Crystal record: AuCu4 (I4/mmm)

AuCu4 was modelled from AuAg4 (Immm) by replacing Ag by Mg, then replacing Mg by Cu.

Method
r2SCAN: meta-GGA DFT (our DFT code), gave the structure
HSE06: hybrid DFT (our DFT code), relaxed for itself
PET-MAD-S 1.6: machine-learned potential, relaxed for itself

Computing times, on virtual CPUs of a shared AMD EPYC server
Method | k-points | One run
r2SCAN (our DFT code) | 13×13×13 | 70 s on 1 CPU
r2SCAN+SOC (our DFT code) | 13×13×13 | 96 s on 4 CPUs
MS-B86bl (VASP) | 13×13×13 | not given
HSE06 (our DFT code) | 11×11×11 | 36 s on 12 CPUs
PET-MAD-S 1.6 | n/a | under 1 s on 1 CPU
One run is the wall time to compute the 5-atom cell from scratch, at fixed geometry with those k-points, plus any analysis of its bands, orbitals and charges, which differs between methods.

A machine-learned potential finds that this structure, once disturbed, distorts and gains at least 13 meV per atom. HSE06 tends to make a metal's bands too wide and its moments too large, so a GGA is often nearer to measurement. The density of states is a broadened average over interpolated bands, and can be 20% or more from the value at the Fermi level itself.

Structure
{"space_group": "I4/mmm (No. 139)", "abc_angstrom": [2.996, 2.996, 14.161], "angles": [90, 90, 90], "sites": [["Cu", "4e", 0, 0, 0.2038], ["Cu", "4e", 0, 0, 0.3869], ["Au", "2a", 0, 0, 0]]}

Properties
Property | Method and value
Formation energy (eV/atom) | r2SCAN gives 0.008, HSE06 gives −0.010, PET-MAD-S 1.6 gives 0.014
Volume per atom (Å³) | r2SCAN gives 12.71, HSE06 gives 13.17, PET-MAD-S 1.6 gives 12.70
Density of states at E_F (states/eV per atom) | r2SCAN gives 0.30, HSE06 gives 0.25
Highest phonon at Γ (cm⁻¹) | r2SCAN gives 228, HSE06 gives 212, PET-MAD-S 1.6 gives 225

It has no band gap in r2SCAN, and the states at the Fermi level are mainly Cu s and Cu d. It has none in HSE06 either.

Experiment
A sample of this composition has been made, with a cell that fits Fm-3m (quoted by Liang et al., 1966).

Stability
At 0 K, r2SCAN finds no imaginary vibration at the zone centre, though PBEsol in our DFT code finds it unstable against strain.